Relaxed structures: In2GaAs2Sb

One point defect at a time was put into In2GaAs2Sb: Sb-on-Ga antisite (next to 3 As and 1 Sb); Sb-on-As antisite (site 2 of 4); In vacancy (site 4 of 4). The perfect cell has 36 atoms. Its lattice was held, and the atoms relaxed.

In2GaAs2Sb (P3m1), relaxed in PBEsol (VASP):
{"group": "P3m1", "cell": {"a": 4.31, "c": 21.236}, "sites": [["As", "1b", "1/3", "2/3", 0.3297], ["As", "1b", "1/3", "2/3", 0.8305], ["As", "1c", "2/3", "1/3", 0.1642], ["As", "1c", "2/3", "1/3", 0.6821], ["Ga", "1a", 0, 0, 0.8618], ["Ga", "1b", "1/3", "2/3", 0.7143], ["In", "1a", 0, 0, 0.3714], ["In", "1b", "1/3", "2/3", 0.2056], ["In", "1c", "2/3", "1/3", 0.0409], ["In", "1c", "2/3", "1/3", 0.5589], ["Sb", "1a", 0, 0, 0.5037], ["Sb", "1a", 0, 0, 0.9868]]}

A neutral Sb-on-Ga antisite (next to 3 As and 1 Sb) in In2GaAs2Sb (P3m1), 36-atom cell, relaxed in PBEsol (VASP):
{"group": "P31m", "cell": {"a": 7.464, "c": 21.236}, "sites": [["As", "3c", 0, 0.328, 0.3176], ["As", "3c", 0, 0.3308, 0.8358], ["As", "3c", 0, 0.625, 0.17], ["As", "3c", 0, 0.6647, 0.6701], ["Ga", "2b", "1/3", "2/3", 0.1356], ["Ga", "3c", 0, 0.6586, 0.2854], ["In", "1a", 0, 0, 0.6305], ["In", "2b", "1/3", "2/3", 0.6272], ["In", "3c", 0, 0.3293, 0.4411], ["In", "3c", 0, 0.3342, 0.9591], ["In", "3c", 0, 0.6644, 0.7942], ["Sb", "1a", 0, 0, 0.0139], ["Sb", "1a", 0, 0, 0.1484], ["Sb", "1a", 0, 0, 0.4986], ["Sb", "2b", "1/3", "2/3", 0.0118], ["Sb", "2b", "1/3", "2/3", 0.4948]]}

A neutral Sb-on-As antisite (site 2 of 4) in In2GaAs2Sb (P3m1), 36-atom cell, relaxed in PBEsol (VASP):
{"group": "P31m", "cell": {"a": 7.464, "c": 21.236}, "sites": [["As", "1a", 0, 0, 0.1694], ["As", "2b", "1/3", "2/3", 0.1694], ["As", "2b", "1/3", "2/3", 0.6708], ["As", "3c", 0, 0.6642, 0.8377], ["As", "3c", 0, 0.6673, 0.3168], ["Ga", "1a", 0, 0, 0.2851], ["Ga", "2b", "1/3", "2/3", 0.2854], ["Ga", "3c", 0, 0.3331, 0.1387], ["In", "1a", 0, 0, 0.8004], ["In", "2b", "1/3", "2/3", 0.7952], ["In", "3c", 0, 0.3497, 0.6257], ["In", "3c", 0, 0.664, 0.9607], ["In", "3c", 0, 0.6673, 0.4396], ["Sb", "1a", 0, 0, 0.6697], ["Sb", "3c", 0, 0.3313, 0.0142], ["Sb", "3c", 0, 0.3349, 0.4943]]}

A neutral In vacancy (site 4 of 4) in In2GaAs2Sb (P3m1), 36-atom cell, spin-polarized, relaxed in PBEsol (VASP):
{"group": "P31m", "cell": {"a": 7.464, "c": 21.236}, "sites": [["As", "1a", 0, 0, 0.3314], ["As", "1a", 0, 0, 0.8317], ["As", "2b", "1/3", "2/3", 0.3234], ["As", "2b", "1/3", "2/3", 0.8335], ["As", "3c", 0, 0.3318, 0.1752], ["As", "3c", 0, 0.337, 0.6642], ["Ga", "3c", 0, 0.3277, 0.2939], ["Ga", "3c", 0, 0.6668, 0.143], ["In", "1a", 0, 0, 0.956], ["In", "2b", "1/3", "2/3", 0.4507], ["In", "2b", "1/3", "2/3", 0.9574], ["In", "3c", 0, 0.3353, 0.7889], ["In", "3c", 0, 0.671, 0.6195], ["Sb", "3c", 0, 0.6675, 0.0153], ["Sb", "3c", 0, 0.7452, 0.4863]]}
